Relaxed structures: Ba2YNbO6

In Ba2YNbO6, every Y atom was replaced by Sc, La or Lu. Each began in the structure of Ba2YNbO6, and the atoms and the lattice relaxed within its symmetry.

Ba2YNbO6 (Fm-3m), relaxed in BLYP (SIESTA):
{"group": "Fm-3m", "cell": {"a": 8.615}, "sites": [["Ba", "8c", 0.25, 0.25, 0.25], ["Nb", "4b", 0, 0, 0.5], ["O", "24e", 0, 0, 0.264], ["Y", "4a", 0, 0, 0]]}

Ba2LuNbO6 (Fm-3m), relaxed in PBE (VASP):
{"group": "Fm-3m", "cell": {"a": 8.447}, "sites": [["Ba", "8c", 0.25, 0.25, 0.25], ["Lu", "4a", 0, 0, 0], ["Nb", "4b", 0, 0, 0.5], ["O", "24e", 0, 0, 0.2623]]}

Ba2LuNbO6 (Fm-3m), relaxed in r2SCAN (GPAW):
{"group": "Fm-3m", "cell": {"a": 8.392}, "sites": [["Ba", "8c", 0.25, 0.25, 0.25], ["Lu", "4a", 0, 0, 0], ["Nb", "4b", 0, 0, 0.5], ["O", "24e", 0, 0, 0.2624]]}

Ba2LuNbO6 (Fm-3m), relaxed in BLYP (SIESTA):
{"group": "Fm-3m", "cell": {"a": 8.55}, "sites": [["Ba", "8c", 0.25, 0.25, 0.25], ["Lu", "4a", 0, 0, 0], ["Nb", "4b", 0, 0, 0.5], ["O", "24e", 0, 0, 0.262]]}

Ba2ScNbO6 (Fm-3m), held on the lattice of Ba2YNbO6, relaxed in PBE (VASP):
{"group": "Fm-3m", "cell": {"a": 8.504}, "sites": [["Ba", "8c", 0.25, 0.25, 0.25], ["Nb", "4b", 0, 0, 0.5], ["O", "24e", 0, 0, 0.2593], ["Sc", "4a", 0, 0, 0]]}

Ba2ScNbO6 (Fm-3m), held on the lattice of Ba2YNbO6, relaxed in BLYP (SIESTA):
{"group": "Fm-3m", "cell": {"a": 8.615}, "sites": [["Ba", "8c", 0.25, 0.25, 0.25], ["Nb", "4b", 0, 0, 0.5], ["O", "24e", 0, 0, 0.259], ["Sc", "4a", 0, 0, 0]]}
